Computed properties of NbW3S5Se3 (Pm)

The starting structure is that of WS2 (P6_3/mmc), with 3/8 of the S replaced by Se and 1/4 of the W replaced by Nb in one ordered arrangement.

VASP relaxed the cell in PBE+D3(BJ), with PBE PAW potentials (S, Se, Nb_sv, W_sv), a 450 eV cutoff, Gaussian smearing of 0.1 eV.

Computing times, on virtual CPUs of a shared server
Method | k-points | One run
PBE+D3(BJ) (VASP) | 6×10×3 | 4.7 min on 2 CPUs
One run is the wall time to compute the 12-atom cell from scratch, at fixed geometry with those k-points, plus any analysis of its bands, orbitals and charges, which differs between methods.

The density of states is a broadened average over interpolated bands, and can be 20% or more from the value at the Fermi level itself. The orbitals' densities at the program's own Fermi level add up to more than the PBE+D3(BJ) density of states. Two such values in three are over 10% too low, and some by half. The formation energy's elemental references include the S8 molecule. The k-mesh alone can make changes of about 3% in the density of states, so its trend here is hardly resolved.

The crystal is monoclinic (Pm). Its primitive cell in fractional coordinates:
a, b, c = 5.6, 3.234, 12.298 Å; α, β, γ = 90°, 90.6°, 90°
S 0.8304 0.5 0.3775
S 0.6745 0 0.6223
S 0.3248 0 0.1281
S 0.6798 0 0.8752
S 0.33 0 0.3798
Se 0.1651 0.5 0.6082
Se 0.8238 0.5 0.114
Se 0.1721 0.5 0.8899
Nb 0.3409 0 0.7488
W 0.1633 0.5 0.2536
W 0.837 0.5 0.7489
W 0.6581 0 0.2537

Method | Formation energy (eV/atom) | Volume per atom (Å³) | Density of states within 0.4 eV of E_F (states/eV per atom)
PBE+D3(BJ) | −0.849 | 18.56 | 0.26

It has no band gap in PBE+D3(BJ), and the states at the Fermi level are mainly W d and Nb d.